CdHg6SeS6 (Imm2)

CdHg6SeS6 was built from CdHg6SeTe6 (Imm2; itself made from HgTe by substitution) by replacing Te by S.

We optimised the atoms and lattice with plane-wave r2SCAN in our DFT code, keeping the symmetry. For comparison we relaxed it with the hybrid HSE06 (our DFT code) and PBEsol (our DFT code).

Computing times, on virtual CPUs of a shared AMD EPYC server
Method | k-points | One run
r2SCAN (our DFT code) | 6×6×6 | 2.8 min on 2 CPUs
PBEsol (our DFT code) | 6×6×6 | 3.4 min on 2 CPUs
r2SCAN-L (VASP) | 6×6×6 | not given
r2SCAN+D3(BJ)-ATM+SOC (our DFT code) | 6×6×6 | 2.8 min on 6 CPUs
CAM-B3LYP (our DFT code) | 4×4×4 | 3.3 min on 6 CPUs
HSE06 (our DFT code) | 4×4×4 | 1.9 min on 6 CPUs
One run is the wall time to compute the 14-atom cell from scratch, at fixed geometry with those k-points, plus any analysis of its bands, orbitals and charges, which differs between methods. Semilocal runs correct the energies, forces and stresses of CAM-B3LYP (our DFT code) and HSE06 (our DFT code) for a coarse k-mesh, and a single run's time leaves them out.

Spin-orbit coupling is left out of the properties listed below, though the crystal holds Hg. The formation energy's elemental references include the S8 molecule. The HSE06 k-mesh is coarse, which can put its gap about 0.1 eV off.

Property | r2SCAN | HSE06 | PBEsol
Band gap (eV) | 0.00 | 0.50 | 0.00
Formation energy (eV/atom) | −0.308 | −0.326 | −0.256
Volume per atom (Å³) | 26.42 | 26.36 | 25.73
Bulk modulus (GPa) | 57 | n/a | 59
Harmonic-mean electron mass (m_e) | n/a | 0.050 | n/a

It has no band gap in r2SCAN. CAM-B3LYP typically makes a semiconductor's gap 2.5 eV too wide. The hybrid CAM-B3LYP in our DFT code disagrees on the band gap, giving 2.77 eV.

At 0 K, PBEsol finds no imaginary vibration at the zone centre.

The crystal is orthorhombic (Imm2). Its primitive cell in POSCAR format:
CdHg6SeS6
1.0
-4.2156 0 0
0 0 -5.952
2.1078 -14.7394 -2.976
Se Cd S Hg
1 1 6 6
Direct
0 0.7459 0
0.5 0.4793 0
0.855 0.8958 0.71
0.4274 0.3212 0.8548
0.5726 0.176 0.1452
0.145 0.6057 0.29
0.7138 0.0381 0.4276
0.2862 0.4657 0.5724
0.3576 0.6474 0.7153
0.9255 0.0748 0.851
0.0745 0.9258 0.149
0.6424 0.3626 0.2847
0.2161 0.7898 0.4322
0.7839 0.222 0.5678